Computed properties of Ag6Au2Te3Se (R3)

This crystal was built from Ag3AuSe2 (R32) by replacing 75% of the Se by Te in an ordered pattern.

Structure relaxed by r2SCAN in our DFT code. Relaxed separately: the hybrid HSE06 (VASP), PBEsol (our DFT code) and the machine-learned potential PET-OMat-S.

Computing times, on virtual CPUs of a shared AMD EPYC server
Method | k-points | One run
r2SCAN (our DFT code) | 5×5×5 | 3.4 min on 1 CPU
PBEsol (our DFT code) | 5×5×5 | 1.8 min on 1 CPU
r2SCAN+D4 (VASP) | 5×5×5 | not given
mBEEF (VASP) | 5×5×5 | not given
HSE06 (VASP) | 2×2×2 | not given
PET-OMat-S | n/a | under 1 s on 1 CPU
One run is the wall time to compute the 12-atom cell from scratch, at fixed geometry with those k-points, plus any analysis of its bands, orbitals and charges, which differs between methods. Semilocal runs correct the energies, forces and stresses of HSE06 (VASP) for a coarse k-mesh, and a single run's time leaves them out.

Spin-orbit coupling is left out of the properties listed below, though the crystal holds Te. The HSE06 k-mesh is coarse, which can put its gap about 0.05 eV off.

Property | Method and value
Band gap (eV) | r2SCAN gives 0.57, HSE06 gives 0.94, PBEsol gives 0.12
Formation energy (eV/atom) | r2SCAN gives −0.088, HSE06 gives −0.154, PBEsol gives −0.005, PET-OMat-S gives −0.077
Volume per atom (Å³) | r2SCAN gives 24.73, HSE06 gives 25.00, PBEsol gives 23.47, PET-OMat-S gives 25.33
Bulk modulus (GPa) | PBEsol gives 61, PET-OMat-S gives 42
Harmonic-mean electron mass (m_e) | r2SCAN gives 0.233, HSE06 gives 0.239
Harmonic-mean hole mass (m_e) | r2SCAN gives 0.87, HSE06 gives 0.83

In r2SCAN the gap is indirect; the valence edge is mainly Te p and Ag d.

At 0 K, r2SCAN finds no imaginary vibration at the zone centre.

The crystal is trigonal (R3). Its primitive cell in POSCAR format:
Ag6Au2Te3Se
1.0
-3.8233 2.2074 5.8599
0 4.4147 -5.8599
-3.8233 -2.2074 -5.8599
Te Se Ag Au
3 1 6 2
Direct
0.9022 0.0978 0.0978
0.3984 0.6016 0.6016
0.6027 0.3973 0.3973
0.1064 0.8936 0.8936
0.4905 0.1772 0.8202
0.0004 0.6894 0.3142
0.8228 0.8202 0.5095
0.3106 0.3142 0.9996
0.1798 0.5095 0.1772
0.6858 0.9996 0.6894
0.7521 0.2479 0.2479
0.2482 0.7518 0.7518